MgZnCdHgSe4 (Pm)

MgZnCdHgSe4 was modelled from MgCd2HgSe4 (Pmm2; itself made from CdSe by substitution) by replacing 50% of the Cd by Zn in an ordered pattern.

How was it computed?
Structure relaxed by PBE in the program VASP. Also run on that structure: the hybrid HSE06@PBE (GPAW). Relaxed separately: the machine-learned potential MACE-MPA-0.

Computing times, on virtual CPUs of a shared server
Method | k-points | One run
PBE (VASP) | 6×3×4 | not given
r2SCAN (GPAW) | 6×3×4 | 8.5 min on 8 CPUs
HSE06@PBE (GPAW) | 3×2×2 | 73 s on 2 CPUs
MACE-MPA-0 | n/a | under 1 s on 1 CPU
One run is the wall time to compute the 8-atom cell from scratch, at fixed geometry with those k-points, plus any analysis of its bands, orbitals and charges, which differs between methods.

Spin-orbit coupling is left out of the properties listed below, though the crystal holds Hg.

Where are the atoms?
Monoclinic, Pm (No. 6), with a = 6.059 Å, b = 4.271 Å, c = 8.539 Å, β = 90.1°
Mg 1b (0.503, 1/2, 0.490)
Se 1a (0.770, 0, 0.012), 1a (0.746, 0, 0.485), 1b (0.221, 1/2, 0.260), 1b (0.265, 1/2, 0.742)
Zn 1a (0.997, 0, 0.253)
Cd 1a (0.002, 0, 0.744)
Hg 1b (0.497, 1/2, 0.013)

Mg has 4 Se at 2.59 to 2.60 Å; Zn has 4 Se at 2.48 to 2.53 Å; Cd has 4 Se at 2.67 to 2.69 Å.

What does the calculation predict?
Property | Method and value
Band gap (eV) | PBE gives 0.53, HSE06@PBE gives 1.35
Formation energy (eV/atom) | PBE gives −0.683, MACE-MPA-0 gives −0.695
Volume per atom (Å³) | PBE gives 27.62, MACE-MPA-0 gives 27.88
Bulk modulus (GPa) | PBE gives 47, MACE-MPA-0 gives 44
Harmonic-mean electron mass (m_e) | PBE gives 0.071
Shear modulus (GPa) | PBE gives 17, MACE-MPA-0 gives 16

In PBE the gap is nearly direct; the valence edge is mainly Se p.

What is known of its stability?
At 0 K, PBE finds no imaginary vibration at the zone centre.